Relaxed structures from a DFT study of Cd on Ga's site in Ga2O3 (C2/m)

They can include metastable forms and reference structures, such as a clean host or a free molecule. Learned potentials proposed many of the starting structures, and made any amorphous part.

A periodic cell (CdGa63O96, atomic moments summing to 0.9 μB), relaxed in r2SCAN:
160
Lattice="0 -12.1589 0 10.8679 0 5.6456 -2.7772 -6.0795 11.2817" pbc="T T T"
O -0.318 -10.621 1.391
O -0.302 -7.593 1.384
O -0.301 -4.561 1.384
O -0.318 -1.532 1.391
Ga 0.666 -12.155 1.649
Ga 0.7 -9.114 1.661
Ga 0.701 -6.077 1.664
Ga 0.699 -3.039 1.661
O 3.568 -7.577 2.207
O 3.567 -4.586 2.208
O 3.432 -10.451 2.305
O 3.427 -1.711 2.304
O 1.179 -12.159 3.422
O 1.166 -9.116 3.44
O 1.182 -6.081 3.436
O 1.166 -3.045 3.439
Ga 4.047 -10.617 4.028
Ga 4.043 -7.6 3.98
Ga 4.044 -4.568 3.98
Ga 4.047 -1.549 4.028
O 5.034 -12.163 4.204
O 5.052 -9.107 4.296
O 5.042 -6.084 4.272
O 5.052 -3.059 4.296
Ga 0.821 -13.675 4.589
Ga 6.956 -12.16 4.595
Ga 0.821 -10.644 4.589
Ga 6.955 -9.106 4.617
Ga 0.818 -7.598 4.595
Ga 6.948 -6.081 4.601
Ga 0.819 -4.563 4.595
Ga 6.955 -3.056 4.618
O 2.702 -13.675 5.31
O 8.834 -12.159 5.306
O 2.701 -10.644 5.31
O 8.83 -9.106 5.309
O 2.707 -7.604 5.285
O 8.827 -6.08 5.298
O 2.707 -4.556 5.286
O 8.83 -3.054 5.308
O 0.645 -12.159 5.993
O 6.765 -10.645 6.002
O 0.648 -9.121 5.993
O 6.774 -7.594 6.004
O 0.654 -6.079 5.989
O 6.774 -4.567 6.004
O 0.647 -3.038 5.993
O 6.765 -1.516 6.003
Ga 2.522 -12.159 6.704
Ga 8.652 -10.636 6.698
Ga 2.529 -9.12 6.693
Ga 8.661 -7.597 6.7
Ga 2.537 -6.079 6.683
Ga 8.661 -4.563 6.7
Ga 2.529 -3.038 6.693
Ga 8.652 -1.522 6.698
O -1.691 -13.672 7.009
O 4.44 -12.156 7.003
O -1.691 -10.639 7.01
O 4.439 -9.119 7.026
O -1.677 -7.593 7.007
O 4.439 -6.077 7.02
O -1.677 -4.56 7.006
O 4.439 -3.034 7.026
Ga -0.693 -15.19 7.294
Ga 5.438 -13.673 7.313
Ga -0.693 -12.155 7.301
Ga 5.438 -10.638 7.312
Ga -0.693 -9.12 7.294
Ga 5.437 -7.596 7.306
Ga -0.676 -6.076 7.304
Ga 5.437 -4.557 7.306
O 2.177 -7.599 7.841
O 2.176 -4.559 7.84
O 2.166 -13.68 7.857
O 8.295 -12.159 7.856
O 2.166 -10.637 7.857
O 8.287 -9.116 7.856
O 8.297 -6.08 7.855
O 8.288 -3.044 7.856
O -0.241 -15.19 9.069
O 5.922 -13.674 9.08
O -0.223 -12.158 9.075
O 5.921 -10.644 9.08
O -0.242 -9.127 9.07
O 5.907 -7.595 9.078
O -0.191 -6.079 9.068
O 5.908 -4.565 9.078
Ga 2.654 -13.681 9.625
Ga 8.778 -12.164 9.625
Ga 2.654 -10.643 9.625
Ga 8.789 -9.128 9.62
Ga 2.66 -7.617 9.609
Ga 8.782 -6.085 9.623
Ga 2.661 -4.546 9.609
Ga 8.789 -3.041 9.62
O 3.662 -15.192 9.908
O 9.782 -13.679 9.911
O 3.652 -12.161 9.903
O 9.782 -10.648 9.911
O 3.661 -9.13 9.909
O 9.78 -7.604 9.909
O 3.625 -6.082 9.928
O 9.78 -4.564 9.909
Ga -0.62 -16.719 10.227
Ga 5.573 -15.196 10.233
Ga -0.593 -13.676 10.234
Ga 5.558 -12.16 10.242
Ga -0.593 -10.641 10.234
Ga 5.572 -9.123 10.233
Ga -0.62 -7.598 10.228
Ga 5.553 -6.081 10.247
O 1.291 -16.575 10.87
O 7.459 -15.187 10.925
O 1.313 -13.662 10.926
O 7.442 -12.159 10.931
O 1.312 -10.659 10.925
O 7.459 -9.132 10.926
O 1.289 -7.745 10.869
O 7.451 -6.081 10.927
O -0.912 -6.079 11.523
O -0.762 -15.175 11.625
O 5.385 -13.677 11.634
O -0.749 -12.158 11.632
O 5.384 -10.642 11.635
O -0.763 -9.142 11.625
O 5.426 -7.627 11.618
O 5.426 -4.535 11.617
Ga 1.148 -15.153 12.312
Ga 7.27 -13.675 12.326
Ga 1.146 -12.16 12.319
Ga 7.27 -10.642 12.326
Ga 1.145 -9.17 12.312
Ga 7.293 -7.603 12.321
Ga 7.293 -4.558 12.32
Cd 1.172 -6.081 12.361
O 3.066 -15.212 12.68
O 3.058 -12.158 12.655
O 3.063 -9.106 12.681
O 3.278 -6.08 12.72
Ga 4.054 -13.677 12.948
Ga 4.054 -10.638 12.948
Ga 4.151 -16.688 12.979
Ga 4.151 -7.631 12.979
O 6.899 -15.195 13.474
O 6.903 -12.159 13.484
O 6.898 -9.124 13.475
O 6.904 -6.08 13.475
O 4.535 -13.675 14.722
O 4.534 -10.645 14.722
O 4.576 -16.694 14.764
O 4.576 -7.627 14.764
Ga 7.357 -15.189 15.252
Ga 7.369 -12.162 15.259
Ga 7.357 -9.134 15.252
Ga 7.37 -6.082 15.257
O 8.349 -16.705 15.511
O 8.367 -13.678 15.543
O 8.367 -10.645 15.543
O 8.35 -7.617 15.511

A periodic cell (CdGa31O48, charge -1), relaxed in HSE06:
80
Lattice="7.5168 1.5199 -5.6385 -6.1282 7.5993 -0.0024 4.7396 7.5993 5.6432" pbc="T T T"
O 3.405 6.043 -5.29
Ga 5.322 3.019 -4.603
Ga 5.325 6.046 -4.593
O 7.229 3.047 -4.259
O 1.092 7.58 -4.261
Ga 8.235 4.555 -3.965
Ga 2.101 6.074 -3.975
Ga 2.071 9.111 -4
O 4.984 1.504 -3.449
O 4.97 4.506 -3.439
O 4.817 7.354 -3.326
O 2.517 3.049 -2.224
O 2.487 6.072 -2.191
O 8.72 7.578 -2.161
O 2.543 9.107 -2.221
O 2.525 12.168 -2.185
Ga 5.449 4.555 -1.674
Ga -0.711 6.066 -1.666
Ga -0.708 9.139 -1.669
Ga 5.428 10.671 -1.655
Ga 5.425 7.559 -1.644
O 0.285 4.553 -1.38
O 0.255 7.603 -1.359
O 6.404 9.115 -1.447
O 0.314 10.638 -1.382
O 6.439 6.064 -1.326
O 6.433 12.171 -1.346
Ga 2.196 1.521 -1.051
Ga 8.328 9.121 -1.058
Ga 2.219 10.635 -1.059
Ga 2.195 4.552 -1.048
Ga 8.336 6.07 -1.019
Ga 2.182 7.596 -1.046
O 4.11 4.587 -0.377
O -2.065 5.911 -0.429
O 10.233 9.11 -0.358
O -2.065 9.286 -0.437
O 4.105 13.664 -0.361
O 4.089 7.61 -0.348
O 4.104 10.643 -0.346
O -4.245 7.596 0.24
O 2.009 3.073 0.34
O 2.065 6.066 0.345
O 2.07 9.146 0.337
O 8.17 7.605 0.362
O 8.156 10.614 0.357
O 2.043 12.157 0.374
Ga 3.942 6.102 1.026
Ga 3.939 9.124 1.041
Ga -2.202 10.67 1.024
Ga 3.936 15.187 1.039
Cd -2.182 7.595 1.146
Ga 3.929 12.156 1.05
O 5.847 9.114 1.344
O -0.269 4.567 1.408
O 5.847 6.093 1.374
O -0.078 7.6 1.429
O -0.277 10.626 1.378
O 5.834 12.157 1.375
Ga 0.785 6.053 1.692
Ga 6.844 7.604 1.668
Ga 0.783 9.147 1.684
Ga 6.821 10.64 1.654
Ga 0.689 12.16 1.655
O 3.583 4.607 2.182
O 3.571 7.613 2.201
O 3.572 10.638 2.205
O 3.581 13.675 2.196
O -2.703 9.36 2.301
O 1.137 12.147 3.422
O 1.196 15.2 3.422
O 1.199 9.142 3.469
Ga 4.051 7.596 3.974
Ga 4.03 10.642 3.982
Ga -2.091 12.149 3.952
O 5.022 9.127 4.222
O -1.106 13.665 4.229
Ga 0.814 10.651 4.609
Ga 0.81 13.675 4.591
O 2.708 10.61 5.295

A periodic cell (CdGa31O48, net moment 1 μB), relaxed in HSE06:
80
Lattice="7.5168 1.5199 -5.6385 -6.1282 7.5993 -0.0024 4.7396 7.5993 5.6432" pbc="T T T"
O 3.418 6.061 -5.285
Ga 5.316 3.02 -4.604
Ga 5.334 6.023 -4.609
O 7.217 3.052 -4.258
O 1.084 7.578 -4.259
Ga 8.223 4.559 -3.975
Ga 2.092 6.071 -3.981
Ga 2.054 9.113 -4
O 4.974 1.507 -3.446
O 4.966 4.529 -3.437
O 4.847 7.426 -3.353
O 2.537 3.039 -2.21
O 2.53 6.078 -2.203
O 8.735 7.572 -2.163
O 2.551 9.106 -2.228
O 2.56 12.154 -2.201
Ga 5.454 4.547 -1.673
Ga -0.69 6.067 -1.68
Ga -0.688 9.129 -1.681
Ga 5.448 7.568 -1.62
Ga 5.452 10.656 -1.624
O 6.425 9.111 -1.456
O 0.292 4.554 -1.376
O 6.445 6.061 -1.357
O 0.267 7.598 -1.355
O 0.315 10.633 -1.382
O 6.432 12.17 -1.363
Ga 2.167 1.518 -1.054
Ga 2.206 4.554 -1.051
Ga 8.347 9.117 -1.057
Ga 2.224 10.628 -1.06
Ga 8.346 6.064 -1.025
Ga 2.196 7.598 -1.047
O 4.117 4.573 -0.376
O -2.056 5.952 -0.407
O 4.101 7.604 -0.353
O 10.234 9.112 -0.351
O -2.053 9.245 -0.412
O 4.11 10.639 -0.352
O 4.105 13.658 -0.354
O -4.247 7.598 0.247
O 2.079 6.057 0.338
O 2.08 9.14 0.333
O 2.027 3.056 0.352
O 8.169 7.6 0.357
O 8.16 10.624 0.356
O 2.044 12.151 0.361
Ga 3.951 6.097 1.033
Ga 3.946 9.123 1.046
Ga -2.183 10.69 1.011
Ga 3.931 12.155 1.048
Ga 3.929 15.185 1.038
Cd -2.156 7.594 1.056
O 5.855 9.113 1.344
O -0.273 4.577 1.405
O 5.853 6.084 1.372
O -0.072 7.599 1.43
O -0.273 10.62 1.386
O 5.838 12.151 1.379
Ga 0.802 6.054 1.691
Ga 6.848 7.599 1.67
Ga 0.8 9.144 1.687
Ga 6.831 10.636 1.663
Ga 0.701 12.156 1.659
O 3.581 4.58 2.185
O 3.569 7.606 2.195
O 3.569 10.64 2.199
O 3.573 13.672 2.199
O -2.664 9.283 2.279
O 1.151 12.158 3.433
O 1.192 15.201 3.43
O 1.21 9.143 3.472
Ga 4.037 7.598 3.97
Ga 4.03 10.646 3.971
Ga -2.098 12.15 3.96
O 5.011 9.128 4.221
O -1.12 13.667 4.227
Ga 0.817 10.65 4.607
Ga 0.778 13.68 4.585
O 2.712 10.626 5.293

A periodic cell (CdGa31O48, charge -1), relaxed in DD-RSH-CAM:
80
Lattice="7.5168 1.5199 -5.6385 -6.1282 7.5993 -0.0024 4.7396 7.5993 5.6432" pbc="T T T"
O 3.411 6.041 -5.28
Ga 5.329 3.019 -4.61
Ga 5.331 6.043 -4.601
O 7.235 3.047 -4.267
O 1.098 7.579 -4.271
Ga 8.23 4.554 -3.969
Ga 2.095 6.073 -3.977
Ga 2.062 9.11 -4.004
O 5.024 1.505 -3.453
O 5.012 4.505 -3.443
O 4.865 7.351 -3.328
O 2.477 3.051 -2.219
O 2.453 6.075 -2.189
O 8.678 7.577 -2.158
O 2.501 9.107 -2.218
O 2.492 12.163 -2.184
Ga 5.455 4.556 -1.671
Ga -0.706 6.064 -1.664
Ga -0.704 9.141 -1.667
Ga 5.429 7.556 -1.636
Ga 5.432 10.675 -1.647
O 0.279 4.552 -1.371
O 0.246 7.603 -1.352
O 6.395 9.116 -1.436
O 0.307 10.639 -1.374
O 6.435 6.062 -1.317
O 6.426 12.172 -1.334
Ga 2.21 10.634 -1.051
Ga 2.187 1.522 -1.046
Ga 2.188 4.554 -1.042
Ga 8.33 6.067 -1.015
Ga 2.174 7.597 -1.039
Ga 8.32 9.12 -1.05
O -2.074 9.295 -0.453
O 4.103 4.588 -0.387
O -2.074 5.904 -0.445
O 4.081 7.609 -0.356
O 10.226 9.11 -0.367
O 4.094 10.643 -0.354
O 4.097 13.664 -0.372
O -4.244 7.596 0.247
O 2.016 3.076 0.349
O 2.077 9.147 0.348
O 2.074 6.066 0.356
O 8.178 7.602 0.372
O 8.163 10.614 0.369
O 2.051 12.158 0.385
Ga 3.949 6.101 1.021
Ga 3.945 9.124 1.034
Ga -2.195 10.673 1.018
Ga 3.937 12.157 1.044
Ga 3.943 15.187 1.032
Cd -2.174 7.596 1.123
O 5.852 9.115 1.337
O -0.26 4.567 1.399
O 5.853 6.092 1.366
O -0.067 7.6 1.427
O -0.268 10.627 1.37
O 5.841 12.156 1.369
Ga 0.782 6.053 1.689
Ga 6.837 7.604 1.662
Ga 0.779 9.147 1.683
Ga 6.816 10.639 1.653
Ga 0.684 12.161 1.654
O 3.625 4.608 2.18
O 3.611 7.613 2.198
O 3.613 10.638 2.201
O 3.621 13.675 2.193
O -2.656 9.363 2.3
O 1.096 12.146 3.426
O 1.153 15.201 3.422
O 1.157 9.142 3.474
Ga 4.055 7.597 3.977
Ga 4.035 10.642 3.985
Ga -2.083 12.15 3.956
O 5.013 9.127 4.233
O -1.115 13.667 4.239
Ga 0.806 10.652 4.617
Ga 0.801 13.676 4.596
O 2.7 10.609 5.284

A periodic cell (CdGa31O48, charge +1, net moment 2 μB), relaxed in HSE06:
80
Lattice="7.5168 1.5199 -5.6385 -6.1282 7.5993 -0.0024 4.7396 7.5993 5.6432" pbc="T T T"
O 3.417 6.06 -5.298
Ga 5.33 5.992 -4.661
Ga 5.304 3.012 -4.605
O 7.216 3.045 -4.27
O 1.082 7.585 -4.264
Ga 8.219 4.554 -3.984
Ga 2.086 6.073 -3.994
Ga 2.032 9.114 -3.954
O 4.966 4.537 -3.451
O 4.971 1.509 -3.438
O 4.807 7.424 -3.332
O 2.541 3.059 -2.223
O 2.553 6.102 -2.216
O 8.713 7.579 -2.179
O 2.537 9.111 -2.199
O 2.585 12.144 -2.217
Ga 5.443 4.553 -1.685
Ga -0.694 6.065 -1.682
Ga -0.686 9.134 -1.677
Ga 5.45 7.569 -1.571
Ga 5.439 10.656 -1.579
O 6.416 9.115 -1.464
O 0.301 4.559 -1.377
O 6.447 6.061 -1.376
O 0.307 10.645 -1.382
O 6.423 12.166 -1.371
O 0.258 7.597 -1.336
Ga 2.191 1.551 -1.074
Ga 2.207 4.573 -1.066
Ga 8.354 6.064 -1.031
Ga 2.188 7.602 -1.04
Ga 8.348 9.112 -1.05
Ga 2.211 10.637 -1.047
O 4.102 4.594 -0.386
O -2.054 5.942 -0.404
O 10.225 9.113 -0.353
O -2.051 9.258 -0.404
O 4.096 13.664 -0.359
O 4.091 7.605 -0.333
O 4.09 10.626 -0.331
O 2.03 3.062 0.344
O 2.054 6.077 0.348
O -4.179 7.596 0.33
O 8.159 10.624 0.35
O 8.165 7.602 0.358
O 2.051 9.126 0.352
O 2.039 12.153 0.354
Cd -2.18 7.596 1.033
Ga -2.189 10.727 0.973
Ga 3.918 15.188 1.043
Ga 3.941 6.112 1.051
Ga 3.935 9.124 1.068
Ga 3.921 12.158 1.06
O -0.294 4.566 1.397
O 5.848 6.095 1.371
O 5.851 9.114 1.352
O -0.298 10.625 1.38
O 5.831 12.156 1.376
O -0.167 7.593 1.454
Ga 0.689 12.161 1.641
Ga 0.774 6.036 1.685
Ga 6.849 7.604 1.681
Ga 0.767 9.155 1.68
Ga 6.828 10.642 1.652
O 3.592 4.584 2.19
O 3.572 7.609 2.215
O 3.574 10.639 2.212
O 3.565 13.677 2.201
O -2.713 9.284 2.3
O 1.141 12.141 3.413
O 1.181 9.123 3.453
O 1.179 15.2 3.455
Ga 4.038 7.601 3.985
Ga 4.054 10.64 3.975
Ga -2.095 12.162 3.969
O 5.035 9.118 4.256
O -1.104 13.677 4.26
Ga 0.817 10.634 4.585
Ga 0.797 13.648 4.563
O 2.709 10.613 5.267

A periodic cell (CdGa31O48, net moment 1 μB), relaxed in HSE06:
80
Lattice="7.5168 1.5199 -5.6385 -6.1282 7.5993 -0.0024 4.7396 7.5993 5.6432" pbc="T T T"
O 3.403 6.052 -5.29
Ga 5.306 3.02 -4.604
Ga 5.306 6.046 -4.59
O 7.212 3.049 -4.263
O 1.08 7.581 -4.265
Ga 8.207 4.56 -3.988
Ga 2.082 6.069 -3.988
Ga 2.047 9.112 -3.996
O 4.978 1.509 -3.441
O 4.959 4.516 -3.441
O 4.843 7.393 -3.333
O 2.519 3.047 -2.207
O 2.48 6.076 -2.202
O 8.732 7.571 -2.171
O 2.527 9.102 -2.221
O 2.598 12.132 -2.222
Ga 5.453 4.554 -1.687
Ga -0.706 6.07 -1.672
Ga -0.699 9.137 -1.672
Ga 5.432 7.547 -1.637
Ga 5.476 10.646 -1.555
O 0.279 4.552 -1.374
O 6.461 6.05 -1.354
O 6.423 9.096 -1.449
O 0.314 10.642 -1.38
O 6.435 12.172 -1.363
O 0.248 7.602 -1.329
Ga 2.182 4.564 -1.058
Ga 2.186 7.595 -1.054
Ga 8.349 9.111 -1.054
Ga 2.214 10.622 -1.06
Ga 2.179 1.523 -1.049
Ga 8.359 6.06 -1.032
O 4.109 4.593 -0.395
O -2.067 5.943 -0.421
O 10.23 9.114 -0.355
O -2.057 9.279 -0.411
O 4.102 13.654 -0.365
O 4.092 7.6 -0.349
O 4.101 10.631 -0.336
O 2.061 6.067 0.348
O -4.235 7.612 0.265
O 2.068 9.14 0.339
O 2.027 3.062 0.36
O 8.176 7.599 0.36
O 8.15 10.613 0.358
O 2.043 12.149 0.354
Ga -2.177 10.726 0.947
Ga 3.939 6.111 1.035
Ga 3.926 15.19 1.043
Cd -2.178 7.594 1.085
Ga 3.936 9.121 1.056
Ga 3.923 12.153 1.06
O 5.848 9.115 1.343
O -0.283 4.572 1.403
O 5.847 6.095 1.366
O -0.288 10.625 1.381
O 5.832 12.145 1.368
O -0.104 7.614 1.467
Ga 0.689 12.164 1.645
Ga 0.776 6.053 1.69
Ga 6.847 7.606 1.664
Ga 0.791 9.159 1.689
Ga 6.829 10.636 1.668
O 3.602 4.581 2.178
O 3.567 7.611 2.205
O 3.56 10.638 2.208
O 3.581 13.673 2.195
O -2.723 9.31 2.329
O 1.131 12.156 3.417
O 1.183 15.208 3.429
O 1.194 9.143 3.473
Ga 4.045 7.599 3.979
Ga 4.022 10.643 3.981
Ga -2.093 12.155 3.954
O 5.016 9.13 4.231
O -1.109 13.672 4.233
Ga 0.823 10.659 4.607
Ga 0.8 13.678 4.581
O 2.702 10.623 5.294

A periodic cell (CdGa31O48, charge +1, net moment 2 μB), relaxed in DD-RSH-CAM:
80
Lattice="7.5168 1.5199 -5.6385 -6.1282 7.5993 -0.0024 4.7396 7.5993 5.6432" pbc="T T T"
O 3.426 6.055 -5.255
Ga 5.341 5.938 -4.733
Ga 5.308 2.993 -4.615
O 7.211 3.054 -4.281
O 1.071 7.577 -4.278
Ga 8.187 4.57 -3.983
Ga 2.047 6.059 -4.005
Ga 2.02 9.112 -4.014
O 5 1.5 -3.454
O 5.007 4.518 -3.479
O 4.964 7.357 -3.245
O 2.476 3.065 -2.208
O 2.5 6.119 -2.226
O 8.696 7.558 -2.168
O 2.516 9.105 -2.234
O 2.561 12.123 -2.221
Ga 5.455 4.555 -1.716
Ga -0.709 6.059 -1.683
Ga -0.705 9.146 -1.688
O 0.289 4.562 -1.368
Ga 5.502 7.553 -1.419
O 6.425 9.109 -1.419
O 0.301 10.645 -1.388
Ga 5.49 10.661 -1.435
O 6.469 6.038 -1.349
O 0.22 7.604 -1.321
O 6.429 12.184 -1.334
Ga 2.187 4.59 -1.074
Ga 8.37 9.106 -1.055
Ga 2.191 10.625 -1.053
Ga 2.174 1.536 -1.049
Ga 8.37 6.044 -1.031
Ga 2.153 7.611 -1.044
O 4.101 4.629 -0.432
O -2.077 5.866 -0.448
O 10.224 9.109 -0.363
O -2.073 9.335 -0.449
O 4.095 13.647 -0.377
O 4.067 7.615 -0.32
O 4.068 10.626 -0.322
O 2.062 6.077 0.344
O -4.222 7.596 0.29
O 2.054 9.134 0.347
O 2.033 3.076 0.387
O 8.172 7.599 0.364
O 8.157 10.618 0.359
O 2.035 12.143 0.365
Cd -2.128 7.597 0.944
Ga -2.175 10.793 0.885
Ga 3.921 15.179 1.032
Ga 3.931 6.131 1.055
Ga 3.916 9.127 1.086
Ga 3.908 12.154 1.062
O 5.848 6.109 1.346
O 5.848 9.11 1.336
O -0.31 4.591 1.406
O -0.311 10.616 1.375
O 5.822 12.134 1.359
O -0.113 7.596 1.499
Ga 0.666 12.164 1.64
Ga 0.785 6.056 1.689
Ga 6.855 7.606 1.683
Ga 0.768 9.146 1.683
Ga 6.826 10.631 1.663
O 3.634 4.602 2.162
O 3.586 7.619 2.223
O 3.588 10.641 2.212
O 3.6 13.67 2.189
O -2.554 9.358 2.378
O 1.072 12.147 3.417
O 1.159 15.205 3.449
O 1.148 9.134 3.466
Ga -2.094 12.159 3.946
Ga 4.056 7.6 3.992
Ga 4.063 10.64 3.968
O 5.025 9.125 4.247
O -1.12 13.668 4.246
Ga 0.81 10.642 4.587
Ga 0.777 13.668 4.582
O 2.703 10.587 5.242

A periodic cell (CdGa31O48, net moment 1 μB), relaxed in DD-RSH-CAM:
80
Lattice="7.5168 1.5199 -5.6385 -6.1282 7.5993 -0.0024 4.7396 7.5993 5.6432" pbc="T T T"
O 3.403 6.043 -5.283
Ga 5.315 3.014 -4.61
Ga 5.313 6.035 -4.605
O 7.219 3.048 -4.273
O 1.084 7.577 -4.277
Ga 8.197 4.564 -3.984
Ga 2.078 6.067 -3.99
Ga 2.041 9.108 -4.011
O 5 4.507 -3.451
O 5.014 1.505 -3.445
O 4.886 7.367 -3.34
O 2.481 3.051 -2.197
O 2.447 6.082 -2.201
O 8.697 7.566 -2.165
O 2.502 9.115 -2.226
O 2.561 12.129 -2.216
Ga 5.463 4.56 -1.697
Ga -0.704 6.058 -1.678
Ga -0.7 9.14 -1.67
Ga 5.433 7.545 -1.643
O 0.277 4.548 -1.369
O 6.416 9.098 -1.42
O 0.303 10.644 -1.371
Ga 5.503 10.652 -1.44
O 6.455 6.053 -1.341
O 0.237 7.601 -1.33
O 6.435 12.18 -1.338
Ga 2.17 4.571 -1.054
Ga 2.178 7.601 -1.054
Ga 2.198 10.627 -1.051
Ga 2.171 1.521 -1.044
Ga 8.349 6.056 -1.029
Ga 8.35 9.107 -1.048
O -2.084 5.883 -0.475
O 4.102 4.613 -0.418
O 4.084 7.613 -0.36
O 10.224 9.111 -0.364
O -2.064 9.303 -0.424
O 4.096 13.649 -0.377
O 4.078 10.639 -0.326
O -4.235 7.607 0.26
O 2.071 9.143 0.347
O 2.037 3.063 0.38
O 2.069 6.068 0.355
O 8.182 7.6 0.37
O 8.154 10.612 0.371
O 2.04 12.15 0.368
Ga -2.166 10.768 0.898
Ga 3.941 6.124 1.024
Cd -2.148 7.544 1.028
Ga 3.931 15.187 1.036
Ga 3.933 9.121 1.057
Ga 3.918 12.159 1.064
O 5.846 9.122 1.34
O -0.273 4.576 1.387
O 5.847 6.099 1.352
O -0.295 10.615 1.374
O 5.831 12.142 1.364
O -0.086 7.613 1.471
Ga 0.672 12.162 1.641
Ga 0.776 6.056 1.693
Ga 6.838 7.608 1.657
Ga 0.791 9.154 1.693
Ga 6.825 10.637 1.678
O 3.643 4.591 2.159
O 3.599 7.615 2.204
O 3.592 10.638 2.211
O 3.611 13.676 2.189
O -2.599 9.365 2.385
O 1.08 12.144 3.41
O 1.144 15.208 3.426
O 1.158 9.143 3.481
Ga -2.09 12.154 3.945
Ga 4.051 7.599 3.982
Ga 4.026 10.642 3.986
O 5.007 9.13 4.246
O -1.12 13.668 4.236
Ga 0.824 10.659 4.615
Ga 0.789 13.669 4.576
O 2.695 10.609 5.286
